Relaxed structures: W4S5Te3

Hydrostatic pressure was applied to W4S5Te3. The atoms and the lattice relaxed at each pressure.

W4S5Te3 (Pm), at 1 GPa, relaxed in PBE+D3(BJ) (VASP):
{"group": "Pm", "cell": {"a": 5.635, "b": 3.263, "c": 12.746, "beta": 90.11}, "sites": [["S", "1a", 0.3321, 0, 0.3701], ["S", "1a", 0.3332, 0, 0.1291], ["S", "1a", 0.6689, 0, 0.8756], ["S", "1b", 0.83, 0.5, 0.1285], ["S", "1b", 0.8332, 0.5, 0.3701], ["Te", "1a", 0.6684, 0, 0.6015], ["Te", "1b", 0.1662, 0.5, 0.607], ["Te", "1b", 0.1676, 0.5, 0.906], ["W", "1a", 0.3416, 0, 0.7564], ["W", "1a", 0.6659, 0, 0.2498], ["W", "1b", 0.1654, 0.5, 0.2492], ["W", "1b", 0.8275, 0.5, 0.7567]]}

W4S5Te3 (Pm), at 2 GPa, relaxed in PBE+D3(BJ) (VASP):
{"group": "Pm", "cell": {"a": 5.618, "b": 3.253, "c": 12.623, "beta": 90.11}, "sites": [["S", "1a", 0.3321, 0, 0.3712], ["S", "1a", 0.3334, 0, 0.1277], ["S", "1a", 0.6687, 0, 0.8774], ["S", "1b", 0.8298, 0.5, 0.1269], ["S", "1b", 0.8332, 0.5, 0.3711], ["Te", "1a", 0.6685, 0, 0.6002], ["Te", "1b", 0.1661, 0.5, 0.6057], ["Te", "1b", 0.1677, 0.5, 0.9076], ["W", "1a", 0.3415, 0, 0.7566], ["W", "1a", 0.666, 0, 0.2496], ["W", "1b", 0.1654, 0.5, 0.249], ["W", "1b", 0.8274, 0.5, 0.7571]]}

W4S5Te3 (Pm), at 3 GPa, relaxed in PBE+D3(BJ) (VASP):
{"group": "Pm", "cell": {"a": 5.601, "b": 3.244, "c": 12.521, "beta": 90.12}, "sites": [["S", "1a", 0.3321, 0, 0.3721], ["S", "1a", 0.3336, 0, 0.1265], ["S", "1a", 0.6687, 0, 0.8789], ["S", "1b", 0.8295, 0.5, 0.1256], ["S", "1b", 0.8332, 0.5, 0.3721], ["Te", "1a", 0.6686, 0, 0.5991], ["Te", "1b", 0.1661, 0.5, 0.6045], ["Te", "1b", 0.1679, 0.5, 0.9088], ["W", "1a", 0.3416, 0, 0.7567], ["W", "1a", 0.6659, 0, 0.2494], ["W", "1b", 0.1653, 0.5, 0.2489], ["W", "1b", 0.8274, 0.5, 0.7573]]}

W4S5Te3 (Pm), at 4 GPa, relaxed in PBE+D3(BJ) (VASP):
{"group": "Pm", "cell": {"a": 5.585, "b": 3.234, "c": 12.433, "beta": 90.11}, "sites": [["S", "1a", 0.3321, 0, 0.373], ["S", "1a", 0.3339, 0, 0.1255], ["S", "1a", 0.6685, 0, 0.8802], ["S", "1b", 0.8295, 0.5, 0.1245], ["S", "1b", 0.8333, 0.5, 0.3729], ["Te", "1a", 0.6685, 0, 0.5981], ["Te", "1b", 0.166, 0.5, 0.6034], ["Te", "1b", 0.1679, 0.5, 0.9099], ["W", "1a", 0.3415, 0, 0.7568], ["W", "1a", 0.6661, 0, 0.2494], ["W", "1b", 0.1654, 0.5, 0.2488], ["W", "1b", 0.8272, 0.5, 0.7575]]}
